HfZrSbAs (P-3m1)

The starting structure is a calculated one from the Open Quantum Materials Database.

How was it computed?
Our DFT code relaxed the cell in r2SCAN, with our DFT code's soft PAW datasets, plane waves to 500 eV, Gaussian smearing of 0.1 eV. A copy was also relaxed with PBEsol (our DFT code) and the machine-learned potential PET-MAD-S 1.6.

Computing times, on virtual CPUs of a shared AMD EPYC server
Method | k-points | One run
r2SCAN (our DFT code) | 11×11×3 | 66 s on 1 CPU
r2SCAN (VASP) | 11×11×3 | not given
PBEsol (our DFT code) | 11×11×3 | 44 s on 1 CPU
HSE06 (our DFT code) | 10×10×3 | 44 s on 8 CPUs
PET-MAD-S 1.6 | n/a | under 1 s on 1 CPU
One run is the wall time to compute the 8-atom cell from scratch, at fixed geometry with those k-points, plus any analysis of its bands, orbitals and charges, which differs between methods.

The density of states is a broadened average over interpolated bands, and can be 20% or more from the value at the Fermi level itself.

Where are the atoms?
data_HfZrSbAs
_symmetry_space_group_name_H-M 'P-3m1'
_symmetry_Int_Tables_number 164
_cell_length_a 3.919
_cell_length_b 3.919
_cell_length_c 13.252
_cell_angle_alpha 90
_cell_angle_beta 90
_cell_angle_gamma 120
loop_
_atom_site_label
_atom_site_fract_x
_atom_site_fract_y
_atom_site_fract_z
As1 0 0 0
As2 0 0 0.5
Zr1 0.3333 0.6667 0.3917
Sb1 0.6667 0.3333 0.247
Hf1 0.3333 0.6667 0.1066

What is known of its stability?
At 0 K, PBEsol finds no imaginary vibration at the zone centre.

What does the calculation predict?
Property | r2SCAN | PBEsol | PET-MAD-S 1.6
Formation energy (eV/atom) | −1.036 | −0.953 | −1.028
Volume per atom (Å³) | 22.03 | 21.39 | 22.03
Bulk modulus (GPa) | n/a | 120 | 108
Density of states at E_F (states/eV per atom) | 0.26 | 0.25 | n/a
Shear modulus (GPa) | n/a | 63 | 59
Debye temperature from elasticity (K) | n/a | 314 | 305
Highest phonon at Γ (cm⁻¹) | n/a | 270 | 268

It has no band gap in r2SCAN, and the states at the Fermi level are mainly Zr d and Hf d. It has none in HSE06 either.